Relaxed structures: Ga2AlN2P

One point defect at a time was put into Ga2AlN2P: N vacancy (next to 3 Al and 1 Ga); Ga vacancy (next to 1 N). The perfect cell has 24 atoms. Its lattice was held, and the atoms relaxed.

Ga2AlN2P (P3m1), relaxed in TM (VASP):
{"group": "P3m1", "cell": {"a": 3.347, "c": 8.493}, "sites": [["Al", "1a", 0, 0, 0.9632], ["Ga", "1b", "1/3", "2/3", 0.371], ["Ga", "1c", "2/3", "1/3", 0.6701], ["N", "1b", "1/3", "2/3", 0.6013], ["N", "1c", "2/3", "1/3", 0.9036], ["P", "1a", 0, 0, 0.2407]]}

A neutral N vacancy (next to 3 Al and 1 Ga) in Ga2AlN2P (P3m1), 24-atom cell, relaxed in r2SCAN (our DFT code):
{"group": "P3m1", "cell": {"a": 6.727, "c": 8.45}, "sites": [["Al", "1c", "2/3", "1/3", 0.9656], ["Al", "3d", 0.1765, 0.353, 0.9595], ["Ga", "1a", 0, 0, 0.7027], ["Ga", "1b", "1/3", "2/3", 0.3686], ["Ga", "3d", 0.3298, 0.1649, 0.3718], ["Ga", "3d", 0.501, 0.002, 0.666], ["N", "1b", "1/3", "2/3", 0.6004], ["N", "3d", 0.3331, 0.1666, 0.6018], ["N", "3d", 0.5006, 0.0012, 0.9007], ["P", "1c", "2/3", "1/3", 0.2463], ["P", "3d", 0.1661, 0.3322, 0.2382]]}

A neutral N vacancy (next to 3 Al and 1 Ga) in Ga2AlN2P (P3m1), 24-atom cell, relaxed in PBEsol (our DFT code):
{"group": "P3m1", "cell": {"a": 6.697, "c": 8.491}, "sites": [["Al", "1a", 0, 0, 0.9638], ["Al", "3d", 0.508, 0.0159, 0.9582], ["Ga", "1b", "1/3", "2/3", 0.7001], ["Ga", "1c", "2/3", "1/3", 0.3733], ["Ga", "3d", 0.1687, 0.3374, 0.3735], ["Ga", "3d", 0.331, 0.1655, 0.6671], ["N", "1c", "2/3", "1/3", 0.6028], ["N", "3d", 0.167, 0.334, 0.6018], ["N", "3d", 0.3311, 0.1656, 0.9006], ["P", "1a", 0, 0, 0.2441], ["P", "3d", 0.5003, 0.0006, 0.2365]]}

A neutral Ga vacancy (next to 1 N) in Ga2AlN2P (P3m1), 24-atom cell, relaxed in r2SCAN (our DFT code):
{"group": "P3m1", "cell": {"a": 6.727, "c": 8.45}, "sites": [["Al", "1b", "1/3", "2/3", 0.9551], ["Al", "3d", 0.3291, 0.1645, 0.9645], ["Ga", "1c", "2/3", "1/3", 0.6711], ["Ga", "3d", 0.1605, 0.3211, 0.6643], ["Ga", "3d", 0.5049, 0.0098, 0.3691], ["N", "1a", 0, 0, 0.6137], ["N", "1c", "2/3", "1/3", 0.908], ["N", "3d", 0.1685, 0.337, 0.9019], ["N", "3d", 0.5011, 0.0023, 0.5981], ["P", "1b", "1/3", "2/3", 0.2393], ["P", "3d", 0.2608, 0.1304, 0.249]]}

A neutral Ga vacancy (next to 1 N) in Ga2AlN2P (P3m1), 24-atom cell, relaxed in PBEsol (our DFT code):
{"group": "P3m1", "cell": {"a": 6.697, "c": 8.491}, "sites": [["Al", "1b", "1/3", "2/3", 0.9547], ["Al", "3d", 0.3289, 0.1645, 0.9652], ["Ga", "1c", "2/3", "1/3", 0.672], ["Ga", "3d", 0.1607, 0.3215, 0.6642], ["Ga", "3d", 0.5063, 0.0127, 0.3696], ["N", "1a", 0, 0, 0.6106], ["N", "1c", "2/3", "1/3", 0.9085], ["N", "3d", 0.1683, 0.3367, 0.9015], ["N", "3d", 0.5011, 0.0022, 0.5983], ["P", "1b", "1/3", "2/3", 0.2387], ["P", "3d", 0.2541, 0.1271, 0.2492]]}

A neutral Ga vacancy (next to 1 N) in Ga2AlN2P (P3m1), 24-atom cell, relaxed in TM (VASP):
{"group": "P3m1", "cell": {"a": 6.693, "c": 8.493}, "sites": [["Al", "1b", "1/3", "2/3", 0.9542], ["Al", "3d", 0.3289, 0.1644, 0.966], ["Ga", "1c", "2/3", "1/3", 0.6725], ["Ga", "3d", 0.16, 0.32, 0.6636], ["Ga", "3d", 0.506, 0.012, 0.3693], ["N", "1a", 0, 0, 0.6066], ["N", "1c", "2/3", "1/3", 0.9106], ["N", "3d", 0.168, 0.3361, 0.9024], ["N", "3d", 0.5009, 0.0019, 0.5987], ["P", "1b", "1/3", "2/3", 0.2375], ["P", "3d", 0.2553, 0.1276, 0.2491]]}
